Crystal record: In4Al2NAs5 (Pm)

In4Al2NAs5 was modelled from In4Al2NP5 (Pm; itself made from InP by substitution) by replacing P by As.

Method
We optimised the atoms and lattice with plane-wave r2SCAN in VASP, keeping the symmetry. For comparison we relaxed it with PBEsol (VASP) and the machine-learned potential MACE-MPA-0.

Computing times, on virtual CPUs of a shared Intel Xeon server
Method | k-points | One run
r2SCAN (VASP) | 5×8×4 | 2.5 min on 8 CPUs
PBEsol (VASP) | 5×8×4 | 3.2 min on 4 CPUs
HSE06 (VASP) | 6×8×4 | 76 min on 16 CPUs
MACE-MPA-0 | n/a | under 1 s on 1 CPU
One run is the wall time to compute the 12-atom cell from scratch, at fixed geometry with those k-points, plus any analysis of its bands, orbitals and charges, which differs between methods. HSE06 (VASP) takes its exact exchange from every second k-point along each axis.

Properties
Formation energy (eV/atom): r2SCAN gives −0.335, PBEsol gives −0.164, MACE-MPA-0 gives −0.196
Volume per atom (Å³): r2SCAN gives 24.07, PBEsol gives 23.93, MACE-MPA-0 gives 24.65

It has no band gap in r2SCAN. The tight-binding model GFN1-xTB has no result, as it failed a test of convergence.

Stability
At 0 K, MACE-MPA-0 finds no imaginary vibration in a supercell of 24 atoms.

Structure
The crystal is monoclinic (Pm). Its primitive cell in POSCAR format:
In4Al2NAs5
1.0
7.07 0 -0.0222
0 4.083 0
-0.0314 0 10.0064
N Al As In
1 2 5 4
Direct
0.6673 0 0.0802
0.338 0 0.677
0.8287 0.5 0.6584
0.5076 0.5 0.7523
0.9948 0 0.7376
0.8197 0.5 0.4146
0.3465 0 0.4326
0.1688 0.5 0.0846
0.9628 0 0.0045
0.5351 0.5 0.0156
0.165 0.5 0.3434
0.6657 0 0.2992

Al has 4 As at 2.44 to 2.50 Å.